Crystal record: Ba3Fe2O5S (P4/mmm)

Ba3Fe2O5S was built from Ba3Fe2O5Te (P4/mmm) by replacing Te by S.

How was it computed?
The geometry is from PBEsol (VASP, 520 eV cutoff) under symmetry constraints. Single-point runs followed with r2SCAN+rVV10 (VASP) and PBE (Quantum ESPRESSO). Values from the machine-learned potential MACE-MPA-0 follow a separate relaxation.

Computing times, on virtual CPUs of a shared server
Method | k-points | One run
PBEsol (VASP) | 9×9×3 | not given
PBE (Quantum ESPRESSO) | 9×9×3 | 6.8 min on 8 CPUs
r2SCAN+rVV10 (VASP) | 9×9×3 | not given
MACE-MPA-0 | n/a | under 1 s on 1 CPU
One run is the wall time to compute the 11-atom cell from scratch, at fixed geometry with those k-points, plus any analysis of its bands, orbitals and charges, which differs between methods.

The density of states is a broadened average over interpolated bands, and can be 20% or more from the value at the Fermi level itself. The formation energy's elemental references include the S8 molecule. The spins were started parallel, and another order may lie lower.

Where are the atoms?
The crystal is tetragonal (P4/mmm). Its primitive cell in POSCAR format:
Ba3Fe2O5S
1.0
3.9186 0 0
0 3.9186 0
0 0 11.5055
O Fe S Ba
5 2 1 3
Direct
0.5 0 0.8139
0 0.5 0.8139
0.5 0 0.1861
0 0.5 0.1861
0.5 0.5 0
0.5 0.5 0.8337
0.5 0.5 0.1663
0.5 0.5 0.5
0 0 0
0 0 0.6546
0 0 0.3454

What does the calculation predict?
Property | Method and value
Formation energy (eV/atom) | PBEsol gives −2.008
Spin moment per atom (μB) | PBEsol gives 0.70, r2SCAN+rVV10 gives 0.84, PBE gives 0.76
Volume per atom (Å³) | PBEsol gives 16.06, MACE-MPA-0 gives 17.09
Bulk modulus (GPa) | MACE-MPA-0 gives 77
Density of states within 0.4 eV of E_F (states/eV per atom) | PBEsol gives 0.39, r2SCAN+rVV10 gives 0.20, PBE gives 0.33

It has no band gap in PBEsol, and the states at the Fermi level are mainly Fe d.

What is known of its stability?
At 0 K, MACE-MPA-0 finds no imaginary vibration in a supercell of 44 atoms.